Orthorhombic Te3SeO8 from first principles

Te3SeO8 was modelled from SeO2 (Pbam) by replacing 75% of the Se by Te in an ordered pattern.

Structure relaxed by r2SCAN+D3(BJ) in a DFT program. Relaxed separately: the hybrid HSE06+D3(BJ) and rVV10.

Computing times, on virtual CPUs of a shared AMD EPYC server
Method | k-points | One run
r2SCAN+D3(BJ) | 3×3×4 | 85 s on 1 CPU
rVV10 | 3×3×4 | 90 s on 1 CPU
r2SCAN+D4 | 3×3×4 | 79 s on 1 CPU
HSE06+D3(BJ) | 2×2×3 | 73 s on 2 CPUs
One run is the wall time to compute the 24-atom cell from scratch, at fixed geometry with those k-points, plus any analysis of its bands, orbitals and charges, which differs between methods. Semilocal runs correct the energies, forces and stresses of HSE06+D3(BJ) for a coarse k-mesh, and a single run's time leaves them out.

A machine-learned potential finds that this structure, once disturbed, distorts and gains at least 15 meV per atom. Spin-orbit coupling is left out of the properties listed below, though the crystal holds Te. HSE06+D3(BJ): In tests on layered crystals, this functional made a layer's own lattice about 1% too small, and put the layers about 3% too close. The HSE06+D3(BJ) k-mesh is coarse, which can put its gap about 0.05 eV off.

data_Te3SeO8
_symmetry_space_group_name_H-M 'Ama2'
_symmetry_Int_Tables_number 40
_cell_length_a 5.272
_cell_length_b 12.045
_cell_length_c 11.911
_cell_angle_alpha 90
_cell_angle_beta 90
_cell_angle_gamma 90
loop_
_atom_site_label
_atom_site_fract_x
_atom_site_fract_y
_atom_site_fract_z
O1 0.25 0.1364 0.6942
O2 0.75 0.1344 0.3058
O3 0.25 0.2985 0.3672
O4 0.25 0.2031 0.1318
O5 0.0071 0.1427 0.5052
O6 0 0 0.1433
O7 0 0 0.8495
Te1 0.75 0.2315 0.4243
Se1 0.25 0.2137 0.5789
Te2 0.25 0.0834 0.227
Te3 0.25 0.4146 0.2675

Property | r2SCAN+D3(BJ) | HSE06+D3(BJ) | rVV10
Band gap (eV) | 3.74 | 4.55 | 3.02
Formation energy (eV/atom) | −0.969 | −0.866 | −0.992
Volume per atom (Å³) | 15.76 | 15.32 | 16.19
Harmonic-mean hole mass (m_e) | n/a | n/a | 1.53

In r2SCAN+D3(BJ) the gap is direct; the valence edge is mainly O p; the conduction edge is mainly Te p and O p.

At 0 K, r2SCAN+D3(BJ) finds it unstable, with imaginary vibration at the zone centre (down to 62i cm⁻¹).